Relaxed structures: TaNbN

Biaxial strain was applied to TaNbN in the (110) plane. Positive strain is tensile. Indices refer to the conventional cell of the ordered crystal (P4/nmm). The atoms and the rest of the lattice relaxed, so that the only stress is the imposed one.

TaNbN (P4/nmm), -2% biaxial strain in the (110) plane, relaxed in PBEsol (VASP):
{"group": "Cmme", "cell": {"a": 4.327, "b": 4.477, "c": 7.753}, "sites": [["N", "4g", 0, 0.25, 0.6212], ["Nb", "4g", 0, 0.25, 0.9012], ["Ta", "4g", 0, 0.25, 0.3414]]}

TaNbN (P4/nmm), -1% biaxial strain in the (110) plane, relaxed in PBEsol (VASP):
{"group": "Cmme", "cell": {"a": 4.371, "b": 4.447, "c": 7.832}, "sites": [["N", "4g", 0, 0.25, 0.6209], ["Nb", "4g", 0, 0.25, 0.9003], ["Ta", "4g", 0, 0.25, 0.342]]}

TaNbN (P4/nmm), +1% biaxial strain in the (110) plane, relaxed in PBEsol (VASP):
{"group": "Cmme", "cell": {"a": 4.384, "b": 4.46, "c": 7.99}, "sites": [["N", "4g", 0, 0.25, 0.3799], ["Nb", "4g", 0, 0.25, 0.1017], ["Ta", "4g", 0, 0.25, 0.6572]]}

TaNbN (P4/nmm), +2% biaxial strain in the (110) plane, relaxed in PBEsol (VASP):
{"group": "Cmme", "cell": {"a": 4.351, "b": 4.504, "c": 8.069}, "sites": [["N", "4g", 0, 0.25, 0.3805], ["Nb", "4g", 0, 0.25, 0.1031], ["Ta", "4g", 0, 0.25, 0.6567]]}

TaNbN (P4/nmm), +2% biaxial strain in the (110) plane, other dimensions held, relaxed in PBEsol (VASP):
{"group": "Cmme", "cell": {"a": 4.416, "b": 4.504, "c": 8.069}, "sites": [["N", "4g", 0, 0.25, 0.3799], ["Nb", "4g", 0, 0.25, 0.1026], ["Ta", "4g", 0, 0.25, 0.6564]]}
